Relaxed structures: Y6SnSiC2

In Y6SnSiC2, a fraction x of the Y atoms was replaced by La. Every composition used one cell of 10 atoms with 6 of these sites, and the atoms and the lattice relaxed.

Y6SnSiC2 (Fm-3m), relaxed in vdW-DF3-opt1 (Quantum ESPRESSO):
{"group": "Fm-3m", "cell": {"a": 9.597}, "sites": [["C", "8c", 0.25, 0.25, 0.25], ["Si", "4a", 0, 0, 0], ["Sn", "4b", 0, 0, 0.5], ["Y", "24d", 0, 0.25, 0.25]]}

Y6SnSiC2 (Fm-3m), relaxed in LDA (GPAW):
{"group": "Fm-3m", "cell": {"a": 9.492}, "sites": [["C", "8c", 0.25, 0.25, 0.25], ["Si", "4a", 0, 0, 0], ["Sn", "4b", 0, 0, 0.5], ["Y", "24d", 0, 0.25, 0.25]]}

Y6SnSiC2 (Fm-3m), relaxed in LAK (VASP):
{"group": "Fm-3m", "cell": {"a": 9.766}, "sites": [["C", "8c", 0.25, 0.25, 0.25], ["Si", "4a", 0, 0, 0], ["Sn", "4b", 0, 0, 0.5], ["Y", "24d", 0, 0.25, 0.25]]}

Y6SnSiC2 (Fm-3m), relaxed in HISS (our DFT code):
{"group": "Fm-3m", "cell": {"a": 9.663}, "sites": [["C", "8c", 0.25, 0.25, 0.25], ["Si", "4a", 0, 0, 0], ["Sn", "4b", 0, 0, 0.5], ["Y", "24d", 0, 0.25, 0.25]]}

La2Y4SnSiC2 (I4/mmm), relaxed in PBEsol (our DFT code):
{"group": "I4/mmm", "cell": {"a": 6.836, "c": 10.147}, "sites": [["C", "4d", 0, 0.5, 0.25], ["La", "4c", 0, 0.5, 0], ["Si", "2a", 0, 0, 0], ["Sn", "2b", 0, 0, 0.5], ["Y", "8f", 0.25, 0.25, 0.25]]}

La2Y4SnSiC2 (I4/mmm), relaxed in vdW-DF3-opt1 (Quantum ESPRESSO):
{"group": "I4/mmm", "cell": {"a": 6.844, "c": 10.193}, "sites": [["C", "4d", 0, 0.5, 0.25], ["La", "4c", 0, 0.5, 0], ["Si", "2a", 0, 0, 0], ["Sn", "2b", 0, 0, 0.5], ["Y", "8f", 0.25, 0.25, 0.25]]}

La2Y4SnSiC2 (I4/mmm), relaxed in HSE06 (our DFT code):
{"group": "I4/mmm", "cell": {"a": 6.889, "c": 10.293}, "sites": [["C", "4d", 0, 0.5, 0.25], ["La", "4c", 0, 0.5, 0], ["Si", "2a", 0, 0, 0], ["Sn", "2b", 0, 0, 0.5], ["Y", "8f", 0.25, 0.25, 0.25]]}

La4Y2SnSiC2 (I4/mmm), unstable to distortion according to a learned potential, relaxed in PBEsol (our DFT code):
{"group": "I4/mmm", "cell": {"a": 7.218, "c": 9.682}, "sites": [["C", "4d", 0, 0.5, 0.25], ["La", "8f", 0.25, 0.25, 0.25], ["Si", "2a", 0, 0, 0], ["Sn", "2b", 0, 0, 0.5], ["Y", "4c", 0, 0.5, 0]]}

La4Y2SnSiC2 (I4/mmm), unstable to distortion according to a learned potential, relaxed in vdW-DF3-opt1 (Quantum ESPRESSO):
{"group": "I4/mmm", "cell": {"a": 7.251, "c": 9.69}, "sites": [["C", "4d", 0, 0.5, 0.25], ["La", "8f", 0.25, 0.25, 0.25], ["Si", "2a", 0, 0, 0], ["Sn", "2b", 0, 0, 0.5], ["Y", "4c", 0, 0.5, 0]]}

La4Y2SnSiC2 (I4/mmm), unstable to distortion according to a learned potential, relaxed in LAK (VASP):
{"group": "I4/mmm", "cell": {"a": 7.402, "c": 9.882}, "sites": [["C", "4d", 0, 0.5, 0.25], ["La", "8f", 0.25, 0.25, 0.25], ["Si", "2a", 0, 0, 0], ["Sn", "2b", 0, 0, 0.5], ["Y", "4c", 0, 0.5, 0]]}

La4Y2SnSiC2 (I4/mmm), unstable to distortion according to a learned potential, relaxed in HSE06 (our DFT code):
{"group": "I4/mmm", "cell": {"a": 7.317, "c": 9.751}, "sites": [["C", "4d", 0, 0.5, 0.25], ["La", "8f", 0.25, 0.25, 0.25], ["Si", "2a", 0, 0, 0], ["Sn", "2b", 0, 0, 0.5], ["Y", "4c", 0, 0.5, 0]]}

La4Y2SnSiC2 (I4/mmm), unstable to distortion according to a learned potential, relaxed in HISS (our DFT code):
{"group": "I4/mmm", "cell": {"a": 7.328, "c": 9.741}, "sites": [["C", "4d", 0, 0.5, 0.25], ["La", "8f", 0.25, 0.25, 0.25], ["Si", "2a", 0, 0, 0], ["Sn", "2b", 0, 0, 0.5], ["Y", "4c", 0, 0.5, 0]]}

La5YSnSiC2 (Immm), unstable to distortion according to a learned potential, relaxed in PBEsol (our DFT code):
{"group": "Immm", "cell": {"a": 7.191, "b": 7.232, "c": 9.951}, "sites": [["C", "4j", 0, 0.5, 0.2408], ["La", "2b", 0, 0.5, 0.5], ["La", "8k", 0.25, 0.25, 0.25], ["Si", "2a", 0, 0, 0], ["Sn", "2c", 0, 0, 0.5], ["Y", "2d", 0, 0.5, 0]]}

La5YSnSiC2 (Immm), unstable to distortion according to a learned potential, relaxed in vdW-DF3-opt1 (Quantum ESPRESSO):
{"group": "Immm", "cell": {"a": 7.224, "b": 7.264, "c": 9.978}, "sites": [["C", "4j", 0, 0.5, 0.2402], ["La", "2b", 0, 0.5, 0.5], ["La", "8k", 0.25, 0.25, 0.25], ["Si", "2a", 0, 0, 0], ["Sn", "2c", 0, 0, 0.5], ["Y", "2d", 0, 0.5, 0]]}

La5YSnSiC2 (Immm), unstable to distortion according to a learned potential, relaxed in HSE06 (our DFT code):
{"group": "Immm", "cell": {"a": 7.293, "b": 7.327, "c": 10.05}, "sites": [["C", "4j", 0, 0.5, 0.2404], ["La", "2b", 0, 0.5, 0.5], ["La", "8k", 0.25, 0.25, 0.25], ["Si", "2a", 0, 0, 0], ["Sn", "2c", 0, 0, 0.5], ["Y", "2d", 0, 0.5, 0]]}

La6SnSiC2 (Fm-3m), relaxed in PBEsol (our DFT code):
{"group": "Fm-3m", "cell": {"a": 10.212}, "sites": [["C", "8c", 0.25, 0.25, 0.25], ["La", "24d", 0, 0.25, 0.25], ["Si", "4a", 0, 0, 0], ["Sn", "4b", 0, 0, 0.5]]}

La6SnSiC2 (Fm-3m), relaxed in vdW-DF3-opt1 (Quantum ESPRESSO):
{"group": "Fm-3m", "cell": {"a": 10.257}, "sites": [["C", "8c", 0.25, 0.25, 0.25], ["La", "24d", 0, 0.25, 0.25], ["Si", "4a", 0, 0, 0], ["Sn", "4b", 0, 0, 0.5]]}

La6SnSiC2 (Fm-3m), relaxed in LAK (VASP):
{"group": "Fm-3m", "cell": {"a": 10.477}, "sites": [["C", "8c", 0.25, 0.25, 0.25], ["La", "24d", 0, 0.25, 0.25], ["Si", "4a", 0, 0, 0], ["Sn", "4b", 0, 0, 0.5]]}

La6SnSiC2 (Fm-3m), relaxed in HSE06 (our DFT code):
{"group": "Fm-3m", "cell": {"a": 10.348}, "sites": [["C", "8c", 0.25, 0.25, 0.25], ["La", "24d", 0, 0.25, 0.25], ["Si", "4a", 0, 0, 0], ["Sn", "4b", 0, 0, 0.5]]}

La6SnSiC2 (Fm-3m), relaxed in HISS (our DFT code):
{"group": "Fm-3m", "cell": {"a": 10.357}, "sites": [["C", "8c", 0.25, 0.25, 0.25], ["La", "24d", 0, 0.25, 0.25], ["Si", "4a", 0, 0, 0], ["Sn", "4b", 0, 0, 0.5]]}
